Si5GeSn4 (Cm)

The starting structure is that of Si (Fd-3m), with 2/5 of the Si replaced by Sn and 1/10 of the Si replaced by Ge in one ordered arrangement.

VASP relaxed the cell in r2SCAN, with PBE PAW potentials (Si, Ge_d, Sn_d), a 500 eV cutoff, Gaussian smearing of 0.02 eV. A copy was also relaxed with the machine-learned potential MACE-MPA-0.

Computing times, on virtual CPUs of a shared server
Method | k-points | One run
r2SCAN (VASP) | 6×5×6 | not given
r2SCAN (GPAW) | 6×5×6 | 11 min on 8 CPUs
MS2 (GPAW) | 6×5×6 | 11 min on 8 CPUs
MACE-MPA-0 | n/a | under 1 s on 1 CPU
One run is the wall time to compute the 10-atom cell from scratch, at fixed geometry with those k-points, plus any analysis of its bands, orbitals and charges, which differs between methods.

Property | Method and value
Formation energy (eV/atom) | r2SCAN gives 0.130, MACE-MPA-0 gives 0.109
Bulk modulus (GPa) | MACE-MPA-0 gives 62

At 0 K, MACE-MPA-0 finds no imaginary vibration in a supercell of 80 atoms. In r2SCAN it is unstable against its elements.

The crystal is monoclinic, Cm (No. 8), with a = 21.680 Å, b = 4.151 Å, c = 5.920 Å, β = 105.4°. Its sites are Si 2a (0.4901, 0, 0.728), 2a (0.9968, 0, 0.522), 2a (0.2113, 0, 0.695), 2a (0.3015, 0, 0.544), 2a (0.8024, 0, 0.329); Ge 2a (0.3961, 0, 0.873); Sn 2a (0.1009, 0, 0.385), 2a (0.5922, 0, 0.074), 2a (0.7084, 0, 0.951), 2a (0.9003, 0, 0.150).